Relaxed structures: Ga2TeSe

Biaxial strain was applied to Ga2TeSe in the (0001) plane. Positive strain is tensile. Indices refer to the conventional cell of the ordered crystal (P3m1). The atoms and the rest of the lattice relaxed, so that the only stress is the imposed one.

Ga2TeSe (P3m1), -0.8% biaxial strain in the (0001) plane, relaxed in PBE+D3(BJ) (GPAW):
{"group": "P3m1", "cell": {"a": 3.907, "c": 16.24}, "sites": [["Ga", "1a", 0, 0, 0.4133], ["Ga", "1a", 0, 0, 0.564], ["Ga", "1b", "1/3", "2/3", 0.0867], ["Ga", "1b", "1/3", "2/3", 0.936], ["Se", "1a", 0, 0, 0.1557], ["Se", "1c", "2/3", "1/3", 0.3442], ["Te", "1a", 0, 0, 0.8523], ["Te", "1c", "2/3", "1/3", 0.6479]]}

Ga2TeSe (P3m1), +0.8% biaxial strain in the (0001) plane, relaxed in PBE+D3(BJ) (GPAW):
{"group": "P3m1", "cell": {"a": 3.97, "c": 16.057}, "sites": [["Ga", "1a", 0, 0, 0.4121], ["Ga", "1a", 0, 0, 0.5647], ["Ga", "1b", "1/3", "2/3", 0.0879], ["Ga", "1b", "1/3", "2/3", 0.9353], ["Se", "1a", 0, 0, 0.1557], ["Se", "1c", "2/3", "1/3", 0.3442], ["Te", "1a", 0, 0, 0.8526], ["Te", "1c", "2/3", "1/3", 0.6476]]}

Ga2TeSe (P3m1), +1.6% biaxial strain in the (0001) plane, relaxed in PBE+D3(BJ) (GPAW):
{"group": "P3m1", "cell": {"a": 4.001, "c": 15.954}, "sites": [["Ga", "1a", 0, 0, 0.4113], ["Ga", "1a", 0, 0, 0.565], ["Ga", "1b", "1/3", "2/3", 0.0887], ["Ga", "1b", "1/3", "2/3", 0.935], ["Se", "1a", 0, 0, 0.1558], ["Se", "1c", "2/3", "1/3", 0.344], ["Te", "1a", 0, 0, 0.8528], ["Te", "1c", "2/3", "1/3", 0.6475]]}

Ga2TeSe (P3m1), +1.6% biaxial strain in the (0001) plane, other dimensions held, relaxed in PBE+D3(BJ) (GPAW):
{"group": "P3m1", "cell": {"a": 4.001, "c": 16.151}, "sites": [["Ga", "1a", 0, 0, 0.4125], ["Ga", "1a", 0, 0, 0.5646], ["Ga", "1b", "1/3", "2/3", 0.0875], ["Ga", "1b", "1/3", "2/3", 0.9354], ["Se", "1a", 0, 0, 0.1542], ["Se", "1c", "2/3", "1/3", 0.3457], ["Te", "1a", 0, 0, 0.8539], ["Te", "1c", "2/3", "1/3", 0.6463]]}
